Monoclinic Sr2CuWO6 from first principles

The starting structure is a calculated one from the Alexandria database (agm004967722).

The geometry is from r2SCAN (VASP, 520 eV cutoff) under symmetry constraints. Single-point runs followed with the hybrid HSE06 (VASP). Values from PBEsol (VASP) follow a separate relaxation.

Computing times, on virtual CPUs of a shared Intel Xeon server
Method | k-points | One run
r2SCAN (VASP) | 7×7×7 | not given
r2SCAN (GPAW) | 7×7×7 | 11 min on 8 CPUs
PBEsol (VASP) | 7×7×7 | not given
mBEEF (VASP) | 7×7×7 | not given
HSEsol (VASP) | 3×3×3 | not given
HSE06 (VASP) | 4×4×4 | not given
One run is the wall time to compute the 10-atom cell from scratch, at fixed geometry with those k-points, plus any analysis of its bands, orbitals and charges, which differs between methods. Semilocal runs correct the energies, forces and stresses of HSEsol (VASP) for a coarse k-mesh, and a single run's time leaves them out.

Spin-orbit coupling is left out of the properties listed below, though the crystal holds W. The spins were started parallel, and another order may lie lower.

data_Sr2CuWO6
_symmetry_space_group_name_H-M 'C2/m'
_symmetry_Int_Tables_number 12
_cell_length_a 10.057
_cell_length_b 5.444
_cell_length_c 5.483
_cell_angle_alpha 90
_cell_angle_beta 122.97
_cell_angle_gamma 90
loop_
_atom_site_label
_atom_site_fract_x
_atom_site_fract_y
_atom_site_fract_z
O1 0.2766 0 0.3355
O2 0.4686 0.2485 0.2222
Cu1 0 0 0
Sr1 0.7496 0 0.239
W1 0 0.5 0.5

At 0 K, the machine-learned potential SevenNet-l3i5 finds it unstable, with imaginary vibration in a supercell of 80 atoms (down to 46i cm⁻¹).

Property | Method and value
Band gap (eV) | r2SCAN gives 0.52, HSE06 gives 3.16, PBEsol gives 0.00
Formation energy (eV/atom) | r2SCAN gives −2.524, PBEsol gives −2.342
Spin moment per atom (μB) | r2SCAN gives 0.10, HSE06 gives 0.10, PBEsol gives 0.10
Volume per atom (Å³) | r2SCAN gives 12.59, PBEsol gives 12.44

In r2SCAN the valence edge is mainly Cu d and O p; the conduction edge is mainly Cu d. PBEsol+DMFT in the program w2dynamics has no result, as its Monte Carlo chains kept copper's hole in too low an orbital.

A sample of this composition has been made, with a cell that fits I4/m (quoted by Mustonen et al., 2018).